Relaxed structures: ZrSn3S8

Biaxial strain was applied to ZrSn3S8 in the (0001) plane. Positive strain is tensile. Indices refer to the conventional cell of the ordered crystal (R-3m). On the cubic axes of the simpler crystal in which Zr and Sn aren't told apart, (0001) is of the type {111}. The atoms and the rest of the lattice relaxed, so that the only stress is the imposed one.

ZrSn3S8 (R-3m), -1.5% biaxial strain in the (0001) plane, relaxed in PBEsol (GPAW):
{"group": "R-3m", "cell": {"a": 7.209, "c": 18.011}, "sites": [["S", "6c", 0, 0, 0.2519], ["S", "18h", 0.0011, 0.5005, 0.75], ["Sn", "9e", 0, 0.5, 0], ["Zr", "3b", 0, 0, 0.5]]}

ZrSn3S8 (R-3m), +1.5% biaxial strain in the (0001) plane, relaxed in PBEsol (GPAW):
{"group": "R-3m", "cell": {"a": 7.428, "c": 17.758}, "sites": [["S", "6c", 0, 0, 0.2524], ["S", "18h", 0.0069, 0.5034, 0.2503], ["Sn", "9e", 0, 0.5, 0], ["Zr", "3b", 0, 0, 0.5]]}

ZrSn3S8 (R-3m), +3% biaxial strain in the (0001) plane, relaxed in PBEsol (GPAW):
{"group": "R-3m", "cell": {"a": 7.538, "c": 17.629}, "sites": [["S", "6c", 0, 0, 0.2526], ["S", "18h", 0.0108, 0.5054, 0.2505], ["Sn", "9e", 0, 0.5, 0], ["Zr", "3b", 0, 0, 0.5]]}

ZrSn3S8 (R-3m), +3% biaxial strain in the (0001) plane, other dimensions held, relaxed in PBEsol (GPAW):
{"group": "R-3m", "cell": {"a": 7.538, "c": 17.884}, "sites": [["S", "6c", 0, 0, 0.2538], ["S", "18h", 0.0123, 0.5062, 0.2509], ["Sn", "9e", 0, 0.5, 0], ["Zr", "3b", 0, 0, 0.5]]}
